Relaxed structures: RbCrI3

Films of RbCrI3 with (100) faces were cut to different thicknesses. Each has the bulk's composition, and bare surfaces. The in-plane lattice was held at the bulk's, and all atoms relaxed.

RbCrI3 (C2/m), spin-polarized, relaxed in r2SCAN:
{"group": "C2/m", "cell": {"a": 13.818, "b": 8.066, "c": 7.159, "beta": 96.68}, "sites": [["Cr", "2b", 0, 0.5, 0], ["Cr", "2d", 0, 0.5, 0.5], ["I", "4i", 0.1692, 0.5, 0.3306], ["I", "8j", 0.0825, 0.2589, 0.789], ["Rb", "4i", 0.1636, 0, 0.2294]]}

The (100) surface of RbCrI3 (C2/m), 6.8 Å film, spin-polarized, relaxed in r2SCAN (doubtful: the cell's symmetry or starting geometry may have kept it from a lower structure):
10
Lattice="7.1572 0 0 0 8.0661 0 0 0 17.513" pbc="T T F"
I 2.389 8.037 6.641
Rb 2.389 4.004 7.043
I 5.968 1.966 7.465
I 5.968 6.042 7.465
Cr 0.6 8.037 8.756
Cr 4.179 8.037 8.756
I 2.389 1.966 10.048
I 2.389 6.042 10.048
Rb 5.968 4.004 10.47
I 5.968 8.037 10.872

The (100) surface of RbCrI3 (C2/m), 6.8 Å film, spin-polarized, relaxed in PBEsol:
10
Lattice="6.7256 0 0 0 7.8728 0 0 0 17.513" pbc="T T F"
I 2.245 7.845 6.572
Rb 2.245 3.908 6.991
I 5.608 1.939 7.534
I 5.608 5.877 7.534
Cr 0.564 7.845 8.756
Cr 3.927 7.845 8.756
I 2.245 1.939 9.979
I 2.245 5.877 9.979
Rb 5.608 3.908 10.522
I 5.608 7.845 10.941

The (100) surface of RbCrI3 (C2/m), 6.8 Å film, spin-polarized, relaxed in HSE06 (doubtful: the cell's symmetry or starting geometry may have kept it from a lower structure):
10
Lattice="7.2644 0 0 0 8.1317 0 0 0 17.513" pbc="T T F"
I 2.425 8.103 6.679
Rb 2.425 4.037 7.095
I 6.057 1.957 7.443
I 6.057 6.117 7.443
Cr 0.609 8.103 8.756
Cr 4.241 8.103 8.756
I 2.425 1.957 10.07
I 2.425 6.117 10.07
Rb 6.057 4.037 10.418
I 6.057 8.103 10.834

The (100) surface of RbCrI3 (C2/m), 13.6 Å film, spin-polarized, relaxed in r2SCAN (doubtful: the cell's symmetry or starting geometry may have kept it from a lower structure):
20
Lattice="7.1572 0 0 0 8.0661 0 0 0 24.31" pbc="T T F"
I 2.106 8.037 6.6
Rb 2.349 4.004 7.068
I 5.69 1.998 7.533
I 5.69 6.011 7.533
Cr 0.305 8.037 8.724
Cr 3.915 8.037 8.709
I 2.092 1.931 10.04
I 2.092 6.078 10.04
Rb 6.107 4.004 10.841
I 5.66 8.037 10.859
I 3.297 4.004 13.451
Rb 2.85 8.037 13.469
I 6.866 2.045 14.27
I 6.866 5.964 14.27
Cr 1.495 4.004 15.586
Cr 5.043 4.004 15.601
I 3.268 1.978 16.777
I 3.268 6.031 16.777
Rb 6.609 8.037 17.242
I 6.852 4.004 17.71

The (100) surface of RbCrI3 (C2/m), 13.6 Å film, spin-polarized, relaxed in PBEsol:
20
Lattice="6.7256 0 0 0 7.8728 0 0 0 24.31" pbc="T T F"
I 2.295 7.845 6.528
Rb 2.311 3.908 7.007
I 5.656 1.969 7.6
I 5.656 5.848 7.6
Cr 0.593 7.845 8.719
Cr 3.982 7.845 8.717
I 2.277 1.899 9.969
I 2.277 5.918 9.969
Rb 5.775 3.908 10.918
I 5.633 7.845 10.943
I 2.784 3.908 13.367
Rb 2.643 7.845 13.392
I 6.141 1.982 14.341
I 6.141 5.835 14.341
Cr 1.099 3.908 15.591
Cr 4.436 3.908 15.593
I 2.762 1.911 16.71
I 2.762 5.905 16.71
Rb 6.106 7.845 17.303
I 6.122 3.908 17.782

The (100) surface of RbCrI3 (C2/m), 13.6 Å film, spin-polarized, relaxed in HSE06 (doubtful: the cell's symmetry or starting geometry may have kept it from a lower structure):
20
Lattice="7.2644 0 0 0 8.1317 0 0 0 24.31" pbc="T T F"
I 2.101 8.103 6.629
Rb 2.553 4.037 7.113
I 5.745 1.983 7.459
I 5.745 6.091 7.459
Cr 0.287 8.103 8.698
Cr 3.946 8.103 8.678
I 2.1 1.926 10.046
I 2.1 6.148 10.046
Rb 6.27 4.037 10.766
I 5.724 8.103 10.772
I 3.367 4.037 13.538
Rb 2.822 8.103 13.544
I 6.991 2.083 14.264
I 6.991 5.991 14.264
Cr 1.54 4.037 15.612
Cr 5.145 4.037 15.632
I 3.347 2.026 16.851
I 3.347 6.048 16.851
Rb 6.538 8.103 17.197
I 6.991 4.037 17.681

The (100) surface of RbCrI3 (C2/m), 20.4 Å film, spin-polarized, relaxed in r2SCAN:
30
Lattice="7.1572 0 0 0 8.0661 0 0 0 31.107" pbc="T T F"
I 2.519 8.037 6.36
Rb 2.31 4.004 6.894
I 5.935 1.955 7.563
I 5.935 6.054 7.563
Cr 0.441 8.037 8.628
Cr 4.04 8.037 8.662
I 2.063 1.888 9.87
I 2.063 6.121 9.87
Rb 6.199 4.004 10.937
I 5.498 8.037 10.997
I 3.299 4.004 13.23
Rb 2.633 8.037 13.336
I 6.716 2.059 14.419
I 6.716 5.95 14.419
Cr 1.2 4.004 15.554
Cr 4.779 4.004 15.554
I 2.841 2.059 16.688
I 2.841 5.95 16.688
Rb 6.924 8.037 17.771
I 6.259 4.004 17.877
I 4.06 8.037 20.11
Rb 3.358 4.004 20.17
I 0.338 1.888 21.237
I 0.338 6.121 21.237
Cr 5.518 8.037 22.445
Cr 1.959 8.037 22.479
I 3.623 1.955 23.544
I 3.623 6.054 23.544
Rb 0.09 4.004 24.213
I 7.039 8.037 24.747

The (100) surface of RbCrI3 (C2/m), 20.4 Å film, spin-polarized, relaxed in PBEsol:
30
Lattice="6.7256 0 0 0 7.8728 0 0 0 31.107" pbc="T T F"
I 2.339 7.845 6.523
Rb 2.355 3.908 7.009
I 5.699 1.968 7.611
I 5.699 5.849 7.611
Cr 0.637 7.845 8.719
Cr 4.017 7.845 8.72
I 2.311 1.892 9.969
I 2.311 5.925 9.969
Rb 5.852 3.908 10.96
I 5.669 7.845 10.956
I 2.838 3.908 13.307
Rb 2.683 7.845 13.369
I 6.188 1.956 14.406
I 6.188 5.861 14.406
Cr 1.128 3.908 15.554
Cr 4.491 3.908 15.554
I 2.793 1.956 16.701
I 2.793 5.861 16.701
Rb 6.299 7.845 17.738
I 6.143 3.908 17.8
Rb 3.129 3.908 20.147
I 3.312 7.845 20.151
I 6.671 1.892 21.138
I 6.671 5.925 21.138
Cr 1.619 7.845 22.388
Cr 4.964 7.845 22.387
I 3.282 1.968 23.496
I 3.282 5.849 23.496
Rb 6.626 3.908 24.098
I 6.642 7.845 24.584

The (100) surface of RbCrI3 (C2/m), 20.4 Å film, spin-polarized, relaxed in HSE06:
30
Lattice="7.2644 0 0 0 8.1317 0 0 0 31.107" pbc="T T F"
I 2.553 8.103 6.327
Rb 2.223 4.037 6.862
I 6.002 1.943 7.539
I 6.002 6.131 7.539
Cr 0.412 8.103 8.585
Cr 4.064 8.103 8.626
I 2.041 1.882 9.816
I 2.041 6.192 9.816
Rb 6.293 4.037 10.925
I 5.504 8.103 10.963
I 3.393 4.037 13.226
Rb 2.636 8.103 13.296
I 6.831 2.099 14.44
I 6.831 5.975 14.44
Cr 1.218 4.037 15.554
Cr 4.85 4.037 15.554
I 2.87 2.099 16.667
I 2.87 5.975 16.667
Rb 7.065 8.103 17.811
I 6.307 4.037 17.881
I 4.197 8.103 20.144
Rb 3.408 4.037 20.182
I 0.395 1.882 21.291
I 0.395 6.192 21.291
Cr 2.024 8.103 22.522
Cr 5.637 8.103 22.481
I 3.699 1.943 23.568
I 3.699 6.131 23.568
Rb 0.213 4.037 24.245
I 7.148 8.103 24.78
